Computed properties of HfGeO4 (Pmmn)

HfGeO4 was derived from HfZrO4 (Pmmn; itself made from ZrO2 by substitution) by replacing Zr by Ge.

PBE: plane-wave DFT (our DFT code), gave the structure
HSE06: hybrid DFT (our DFT code), at the PBE geometry
MACE-MPA-0: machine-learned potential, relaxed for itself

Computing times, on virtual CPUs of a shared Intel Xeon (Granite Rapids) server
Method | k-points | One run
PBE (our DFT code) | 7×7×2 | 51 s on 1 CPU
HSE06 (our DFT code) | 4×4×1 | 4.6 min on 1 CPU
MACE-MPA-0 | n/a | under 1 s on 1 CPU
One run is the wall time to compute the 12-atom cell from scratch, at fixed geometry with those k-points, plus any analysis of its bands, orbitals and charges, which differs between methods.

The cell's proportions changed by 37% as it relaxed. A machine-learned potential finds that this structure, once disturbed, distorts and gains at least 148 meV per atom. Relaxed with PBE (Quantum ESPRESSO) in place of PBE (our DFT code), this cell has proportions that differ by 14%, so its geometry is uncertain.

The crystal is orthorhombic (Pmmn). Its primitive cell in extended XYZ format, in Å:
12
Lattice="3.7727 0 0 0 3.1346 0 0 0 12.4989" pbc="T T T"
O 0 1.567 9.973
O 0 1.567 0.903
O 1.886 0 11.596
O 1.886 0 9.001
O 0 1.567 3.498
O 0 1.567 7.071
O 1.886 0 5.428
O 1.886 0 2.526
Ge 1.886 1.567 10.635
Ge 0 0 1.864
Hf 0 0 8.213
Hf 1.886 1.567 4.286

Band gap (eV): PBE gives 1.71, HSE06 gives 3.21
Formation energy (eV/atom): PBE gives −2.286, MACE-MPA-0 gives −2.544
Volume per atom (Å³): PBE gives 12.32, MACE-MPA-0 gives 11.23
Harmonic-mean electron mass (m_e): PBE gives 0.357

In PBE the valence edge is mainly O p; the conduction edge is mainly Ge s and O p. In Quantum ESPRESSO, PBE gives a band gap of 1.05 eV, a volume per atom of 11.27 Å³ and a harmonic-mean electron mass of 0.290 m_e. Local-orbital PBE+U in the program SIESTA has no result, as it relaxes the crystal to another structure. r2SCAN+rVV10 in our DFT code has no result, as it relaxes the crystal to another structure.

A sample of this composition has been made, with a cell that fits I41/a (quoted by Shwetha et al., 2014).

At 0 K, PBE finds it unstable, with imaginary vibration at the zone centre (down to 124i cm⁻¹).